Relaxed structures: HfTi5C3N3

Biaxial strain was applied to HfTi5C3N3 in the (100) plane. Positive strain is tensile. Indices refer to the conventional cell of the ordered crystal (Cm). The atoms and the rest of the lattice relaxed, so that the only stress is the imposed one.

HfTi5C3N3 (Cm), relaxed in PBEsol (Quantum ESPRESSO):
{"group": "Cm", "cell": {"a": 13.296, "b": 3.043, "c": 6.097, "beta": 103.24}, "sites": [["C", "2a", 0.1676, 0, 0.0958], ["C", "2a", 0.3375, 0.5, 0.9191], ["C", "2a", 0.4957, 0, 0.7451], ["Hf", "2a", 0.1665, 0.5, 0.8314], ["N", "2a", 0.1655, 0, 0.5712], ["N", "2a", 0.3339, 0.5, 0.4172], ["N", "2a", 0.5, 0, 0.253], ["Ti", "2a", 0.167, 0.5, 0.3314], ["Ti", "2a", 0.3352, 0, 0.1667], ["Ti", "2a", 0.3358, 0, 0.6689], ["Ti", "2a", 0.4959, 0.5, 0.4984], ["Ti", "2a", 0.4994, 0.5, 0.0018]]}

HfTi5C3N3 (Cm), +1.2% biaxial strain in the (100) plane, relaxed in r2SCAN (VASP):
{"group": "Cm", "cell": {"a": 13.342, "b": 3.102, "c": 6.217, "beta": 103.44}, "sites": [["C", "2a", 0.0042, 0.5, 0.2557], ["C", "2a", 0.1626, 0, 0.081], ["C", "2a", 0.3323, 0.5, 0.9054], ["Hf", "2a", 0.3335, 0, 0.1681], ["N", "2a", 0.1661, 0, 0.5827], ["N", "2a", 0.3345, 0.5, 0.4267], ["N", "2a", 0.4999, 0, 0.7462], ["Ti", "2a", 0.0007, 0, 0.9993], ["Ti", "2a", 0.0042, 0, 0.4998], ["Ti", "2a", 0.1642, 0.5, 0.3293], ["Ti", "2a", 0.1647, 0.5, 0.835], ["Ti", "2a", 0.333, 0, 0.6707]]}

HfTi5C3N3 (Cm), +1.2% biaxial strain in the (100) plane, relaxed in PBEsol (Quantum ESPRESSO):
{"group": "Cm", "cell": {"a": 13.243, "b": 3.079, "c": 6.17, "beta": 103.45}, "sites": [["C", "2a", 0.1676, 0, 0.0955], ["C", "2a", 0.3377, 0.5, 0.9192], ["C", "2a", 0.4954, 0, 0.7446], ["Hf", "2a", 0.1665, 0.5, 0.8317], ["N", "2a", 0.0001, 0.5, 0.2533], ["N", "2a", 0.1655, 0, 0.572], ["N", "2a", 0.3338, 0.5, 0.4172], ["Ti", "2a", 0.167, 0.5, 0.3306], ["Ti", "2a", 0.3353, 0, 0.6692], ["Ti", "2a", 0.3355, 0, 0.1662], ["Ti", "2a", 0.496, 0.5, 0.4992], ["Ti", "2a", 0.4995, 0.5, 0.0014]]}

HfTi5C3N3 (Cm), +2.4% biaxial strain in the (100) plane, relaxed in r2SCAN (VASP):
{"group": "Cm", "cell": {"a": 13.279, "b": 3.139, "c": 6.291, "beta": 103.67}, "sites": [["C", "2a", 0.0046, 0.5, 0.2563], ["C", "2a", 0.1624, 0, 0.0809], ["C", "2a", 0.3322, 0.5, 0.9057], ["Hf", "2a", 0.3335, 0, 0.1678], ["N", "2a", 0.1661, 0, 0.5827], ["N", "2a", 0.3347, 0.5, 0.4258], ["N", "2a", 0.4998, 0, 0.746], ["Ti", "2a", 0.0005, 0, 0.9999], ["Ti", "2a", 0.0043, 0, 0.4985], ["Ti", "2a", 0.1642, 0.5, 0.8359], ["Ti", "2a", 0.1648, 0.5, 0.3286], ["Ti", "2a", 0.3331, 0, 0.6719]]}

HfTi5C3N3 (Cm), +2.4% biaxial strain in the (100) plane, relaxed in PBEsol (Quantum ESPRESSO):
{"group": "Cm", "cell": {"a": 13.189, "b": 3.116, "c": 6.243, "beta": 103.67}, "sites": [["C", "2a", 0.0049, 0.5, 0.256], ["C", "2a", 0.1621, 0, 0.0807], ["C", "2a", 0.3322, 0.5, 0.9049], ["Hf", "2a", 0.3335, 0, 0.1679], ["N", "2a", 0.1662, 0, 0.5828], ["N", "2a", 0.3347, 0.5, 0.4272], ["N", "2a", 0.4998, 0, 0.7465], ["Ti", "2a", 0.0003, 0, 0.9991], ["Ti", "2a", 0.0041, 0, 0.4998], ["Ti", "2a", 0.164, 0.5, 0.8345], ["Ti", "2a", 0.1652, 0.5, 0.3303], ["Ti", "2a", 0.333, 0, 0.6705]]}

HfTi5C3N3 (Cm), +3.6% biaxial strain in the (100) plane, relaxed in r2SCAN (VASP):
{"group": "Cm", "cell": {"a": 13.222, "b": 3.175, "c": 6.364, "beta": 103.9}, "sites": [["C", "2a", 0.0049, 0.5, 0.2569], ["C", "2a", 0.1622, 0, 0.0808], ["C", "2a", 0.332, 0.5, 0.9061], ["Hf", "2a", 0.3336, 0, 0.1673], ["N", "2a", 0.1662, 0, 0.5828], ["N", "2a", 0.3348, 0.5, 0.4248], ["N", "2a", 0.4996, 0, 0.7458], ["Ti", "2a", 0.0003, 0, 0.0006], ["Ti", "2a", 0.0044, 0, 0.497], ["Ti", "2a", 0.1636, 0.5, 0.8369], ["Ti", "2a", 0.1654, 0.5, 0.3277], ["Ti", "2a", 0.333, 0, 0.6733]]}

HfTi5C3N3 (Cm), +3.6% biaxial strain in the (100) plane, relaxed in PBEsol (Quantum ESPRESSO):
{"group": "Cm", "cell": {"a": 13.136, "b": 3.152, "c": 6.317, "beta": 103.9}, "sites": [["C", "2a", 0.168, 0, 0.0948], ["C", "2a", 0.3381, 0.5, 0.9194], ["C", "2a", 0.4948, 0, 0.7435], ["Hf", "2a", 0.1665, 0.5, 0.8326], ["N", "2a", 0.0003, 0.5, 0.2537], ["N", "2a", 0.1652, 0, 0.5738], ["N", "2a", 0.3337, 0.5, 0.4172], ["Ti", "2a", 0.167, 0.5, 0.3282], ["Ti", "2a", 0.3342, 0, 0.6705], ["Ti", "2a", 0.3365, 0, 0.1646], ["Ti", "2a", 0.4957, 0.5, 0.5016], ["Ti", "2a", 0.4999, 0.5, 0.0002]]}

HfTi5C3N3 (Cm), +3.6% biaxial strain in the (100) plane, other dimensions held, relaxed in r2SCAN (VASP):
{"group": "Cm", "cell": {"a": 13.43, "b": 3.175, "c": 6.364, "beta": 103.67}, "sites": [["C", "2a", 0.0046, 0.5, 0.2565], ["C", "2a", 0.1625, 0, 0.0809], ["C", "2a", 0.3322, 0.5, 0.9062], ["Hf", "2a", 0.3336, 0, 0.1679], ["N", "2a", 0.1658, 0, 0.5826], ["N", "2a", 0.3346, 0.5, 0.4247], ["N", "2a", 0.5, 0, 0.7461], ["Ti", "2a", 0.0007, 0, 0.0003], ["Ti", "2a", 0.0048, 0, 0.4981], ["Ti", "2a", 0.164, 0.5, 0.8367], ["Ti", "2a", 0.1644, 0.5, 0.3275], ["Ti", "2a", 0.333, 0, 0.6727]]}

HfTi5C3N3 (Cm), +3.6% biaxial strain in the (100) plane, other dimensions held, relaxed in PBEsol (Quantum ESPRESSO):
{"group": "Cm", "cell": {"a": 13.322, "b": 3.152, "c": 6.317, "beta": 103.7}, "sites": [["C", "2a", 0.1678, 0, 0.0947], ["C", "2a", 0.3379, 0.5, 0.9192], ["C", "2a", 0.4951, 0, 0.7438], ["Hf", "2a", 0.1665, 0.5, 0.8321], ["N", "2a", 0, 0.5, 0.2535], ["N", "2a", 0.1654, 0, 0.5738], ["N", "2a", 0.334, 0.5, 0.4173], ["Ti", "2a", 0.167, 0.5, 0.3288], ["Ti", "2a", 0.3351, 0, 0.6708], ["Ti", "2a", 0.3362, 0, 0.1647], ["Ti", "2a", 0.4955, 0.5, 0.5008], ["Ti", "2a", 0.4996, 0.5, 0.0005]]}
